La2InGa11 (Cm)

This crystal was built from LaAl6 (P4/nbm; itself made from LaGa6 by substitution) by replacing Al by In, then replacing 91.7% of the In by Ga in an ordered pattern.

The geometry is from PBEsol (VASP, 450 eV cutoff) under symmetry constraints. Values from the machine-learned potential PET-OMat-S follow a separate relaxation.

Computing times, on virtual CPUs of a shared server
Method | k-points | One run
PBEsol (VASP) | 5×5×4 | 3 min on 6 CPUs
PET-OMat-S | n/a | under 1 s on 1 CPU
One run is the wall time to compute the 14-atom cell from scratch, at fixed geometry with those k-points, plus any analysis of its bands, orbitals and charges, which differs between methods.

The density of states is a broadened average over interpolated bands, and can be 20% or more from the value at the Fermi level itself. In a related crystal, the density of states within 0.4 eV of E_F still moved on a denser k-mesh.

The crystal is monoclinic (Cm). Its primitive cell in extended XYZ format, in Å:
14
Lattice="6.0324 0.0222 -0.0024 0.0024 -0.0222 -6.0324 0.0287 7.7397 0.0287" pbc="T T T"
Ga 3.058 1.233 -3.029
Ga 6.021 6.499 -5.98
Ga 3.072 6.499 -3.031
Ga 6.023 1.233 -5.994
Ga 1.377 2.661 -4.444
Ga 4.606 2.683 -1.642
Ga 4.173 5.08 -1.035
Ga 1.985 5.058 -4.877
Ga 1.363 5.164 -1.654
Ga 4.128 2.685 -4.924
Ga 1.432 2.679 -1.585
In 5.179 4.846 -3.873
La 0.032 0.068 -2.986
La 2.982 0.048 -0.035

Method | Formation energy (eV/atom) | Volume per atom (Å³) | Density of states within 0.4 eV of E_F (states/eV per atom)
PBEsol | −0.392 | 20.12 | 0.19
PET-OMat-S | −0.349 | 21.38 | n/a

It has no band gap in PBEsol.

At 0 K, PET-OMat-S finds a vibration that is very soft or unstable.